Relaxed structures: HfCo2Ga

The Ga and Hf atoms of HfCo2Ga were arranged in different patterns on the sites that they share. All patterns used one cell of 16 atoms with 8 of these sites, and the atoms and the lattice relaxed.

HfCo2Ga (Fm-3m), spin-polarized, relaxed in PBEsol (VASP):
{"group": "Fm-3m", "cell": {"a": 5.939}, "sites": [["Co", "8c", 0.25, 0.25, 0.25], ["Ga", "4b", 0, 0, 0.5], ["Hf", "4a", 0, 0, 0]]}

HfCo2Ga (P4/mmm), relaxed in PBEsol (VASP):
{"group": "P4/mmm", "cell": {"a": 4.03, "c": 3.239}, "sites": [["Co", "2e", 0, 0.5, 0.5], ["Ga", "1a", 0, 0, 0], ["Hf", "1c", 0.5, 0.5, 0]]}

HfCo2Ga (Pm-3m), spin-polarized, relaxed in LDA (GPAW) (doubtful):
{"group": "Pm-3m", "cell": {"a": 5.915}, "sites": [["Co", "8g", 0.2586, 0.2586, 0.2586], ["Ga", "1b", 0.5, 0.5, 0.5], ["Ga", "3c", 0, 0.5, 0.5], ["Hf", "1a", 0, 0, 0], ["Hf", "3d", 0, 0, 0.5]]}
